Relaxed structures: Au3NbSe3Te

In Au3NbSe3Te, a fraction x of the Se atoms was replaced by S. Every composition used one cell of 8 atoms with 3 of these sites, and the atoms and the lattice relaxed.

Au3NbSe3Te (R3m), relaxed in MS1 (VASP):
{"group": "R3m", "cell": {"a": 8.656, "c": 10.257}, "sites": [["Au", "9b", 0.1693, 0.3386, 0.0023], ["Nb", "3a", 0, 0, 0.1651], ["Se", "9b", 0.1769, 0.3538, 0.7512], ["Te", "3a", 0, 0, 0.4335]]}

Au3NbSe3Te (R3m), relaxed in HISS (our DFT code):
{"group": "R3m", "cell": {"a": 8.797, "c": 10.311}, "sites": [["Au", "9b", 0.1699, 0.3397, 0.002], ["Nb", "3a", 0, 0, 0.1658], ["Se", "9b", 0.1815, 0.3629, 0.7522], ["Te", "3a", 0, 0, 0.4308]]}

Au3NbSe3Te (R3m), relaxed in LDA (SIESTA):
{"group": "R3m", "cell": {"a": 8.607, "c": 9.863}, "sites": [["Au", "9b", 0.172, 0.3439, 0.0034], ["Nb", "3a", 0, 0, 0.164], ["Se", "9b", 0.1748, 0.3496, 0.7442], ["Te", "3a", 0, 0, 0.4523]]}

Au3NbSe2STe (Cm), relaxed in PBEsol (our DFT code):
{"group": "Cm", "cell": {"a": 8.45, "b": 8.505, "c": 5.999, "beta": 93.83}, "sites": [["Au", "2a", 0.1691, 0, 0.6635], ["Au", "4b", 0.4152, 0.2489, 0.1757], ["Nb", "2a", 0.1651, 0, 0.1648], ["S", "2a", 0.4447, 0.5, 0.3803], ["Se", "4b", 0.1563, 0.24, 0.9258], ["Te", "2a", 0.4372, 0, 0.4476]]}

Au3NbSe2STe (Cm), relaxed in r2SCAN (our DFT code):
{"group": "Cm", "cell": {"a": 8.544, "b": 8.62, "c": 6.077, "beta": 93.72}, "sites": [["Au", "2a", 0.3283, 0.5, 0.3385], ["Au", "4b", 0.0865, 0.2528, 0.8225], ["Nb", "2a", 0.335, 0.5, 0.8356], ["S", "2a", 0.0532, 0, 0.6223], ["Se", "4b", 0.3438, 0.2632, 0.0719], ["Te", "2a", 0.0639, 0.5, 0.5556]]}

Au3NbSe2STe (Cm), relaxed in MS1 (VASP):
{"group": "Cm", "cell": {"a": 8.476, "b": 8.543, "c": 6.023, "beta": 92.88}, "sites": [["Au", "2a", 0.3296, 0.5, 0.3359], ["Au", "4b", 0.0847, 0.253, 0.8251], ["Nb", "2a", 0.336, 0.5, 0.8346], ["S", "2a", 0.0568, 0, 0.617], ["Se", "4b", 0.3414, 0.2615, 0.0724], ["Te", "2a", 0.0663, 0.5, 0.5584]]}

Au3NbSe2STe (Cm), relaxed in HISS (our DFT code):
{"group": "Cm", "cell": {"a": 8.581, "b": 8.646, "c": 6.091, "beta": 93.84}, "sites": [["Au", "2a", 0.1704, 0, 0.6627], ["Au", "4b", 0.4142, 0.2474, 0.1758], ["Nb", "2a", 0.1652, 0, 0.1653], ["S", "2a", 0.4507, 0.5, 0.3741], ["Se", "4b", 0.1568, 0.2329, 0.9325], ["Te", "2a", 0.4309, 0, 0.4404]]}

Au3NbSe2STe (Cm), relaxed in LDA (SIESTA):
{"group": "Cm", "cell": {"a": 8.284, "b": 8.442, "c": 5.927, "beta": 94.33}, "sites": [["Au", "2a", 0.3227, 0.5, 0.3389], ["Au", "4b", 0.0896, 0.2494, 0.8199], ["Nb", "2a", 0.335, 0.5, 0.8375], ["S", "2a", 0.0579, 0, 0.6148], ["Se", "4b", 0.3492, 0.256, 0.0817], ["Te", "2a", 0.0476, 0.5, 0.5461]]}

Au3NbSeS2Te (Cm), relaxed in PBEsol (our DFT code):
{"group": "Cm", "cell": {"a": 8.164, "b": 8.684, "c": 5.95, "beta": 92.28}, "sites": [["Au", "2a", 0.1709, 0, 0.6643], ["Au", "4b", 0.4185, 0.245, 0.1637], ["Nb", "2a", 0.1645, 0, 0.1643], ["S", "4b", 0.1618, 0.2191, 0.935], ["Se", "2a", 0.4164, 0.5, 0.3957], ["Te", "2a", 0.4469, 0, 0.4374]]}

Au3NbSeS2Te (Cm), relaxed in r2SCAN (our DFT code):
{"group": "Cm", "cell": {"a": 8.279, "b": 8.785, "c": 6.023, "beta": 92.42}, "sites": [["Au", "2a", 0.1718, 0, 0.66], ["Au", "4b", 0.4186, 0.242, 0.1653], ["Nb", "2a", 0.164, 0, 0.1641], ["S", "4b", 0.1611, 0.2168, 0.9376], ["Se", "2a", 0.4193, 0.5, 0.3921], ["Te", "2a", 0.4446, 0, 0.4372]]}

Au3NbSeS2Te (Cm), relaxed in HISS (our DFT code):
{"group": "Cm", "cell": {"a": 8.289, "b": 8.821, "c": 6.051, "beta": 92.32}, "sites": [["Au", "2a", 0.3288, 0.5, 0.3396], ["Au", "4b", 0.082, 0.2564, 0.8346], ["Nb", "2a", 0.3352, 0.5, 0.8357], ["S", "4b", 0.3383, 0.2871, 0.0582], ["Se", "2a", 0.0764, 0, 0.611], ["Te", "2a", 0.0599, 0.5, 0.5688]]}

Au3NbS3Te (R3m), relaxed in PBEsol (our DFT code):
{"group": "R3m", "cell": {"a": 8.555, "c": 9.772}, "sites": [["Au", "9b", 0.1685, 0.337, 0.0002], ["Nb", "3a", 0, 0, 0.1636], ["S", "9b", 0.1845, 0.369, 0.7492], ["Te", "3a", 0, 0, 0.4471]]}

Au3NbS3Te (R3m), relaxed in r2SCAN (our DFT code):
{"group": "R3m", "cell": {"a": 8.669, "c": 9.885}, "sites": [["Au", "9b", 0.1706, 0.3412, 0.0005], ["Nb", "3a", 0, 0, 0.163], ["S", "9b", 0.1864, 0.3728, 0.7495], ["Te", "3a", 0, 0, 0.446]]}

Au3NbS3Te (R3m), relaxed in MS1 (VASP):
{"group": "R3m", "cell": {"a": 8.573, "c": 9.906}, "sites": [["Au", "9b", 0.1703, 0.3406, 0.0009], ["Nb", "3a", 0, 0, 0.1627], ["S", "9b", 0.1845, 0.3691, 0.7503], ["Te", "3a", 0, 0, 0.4429]]}

Au3NbS3Te (R3m), relaxed in HISS (our DFT code):
{"group": "R3m", "cell": {"a": 8.697, "c": 9.93}, "sites": [["Au", "9b", 0.1699, 0.3398, 0], ["Nb", "3a", 0, 0, 0.1638], ["S", "9b", 0.1888, 0.3777, 0.7516], ["Te", "3a", 0, 0, 0.4406]]}

Au3NbS3Te (R3m), relaxed in LDA (SIESTA):
{"group": "R3m", "cell": {"a": 8.445, "c": 9.649}, "sites": [["Au", "9b", 0.1686, 0.3373, 0.9992], ["Nb", "3a", 0, 0, 0.1638], ["S", "9b", 0.1818, 0.3637, 0.7471], ["Te", "3a", 0, 0, 0.4564]]}
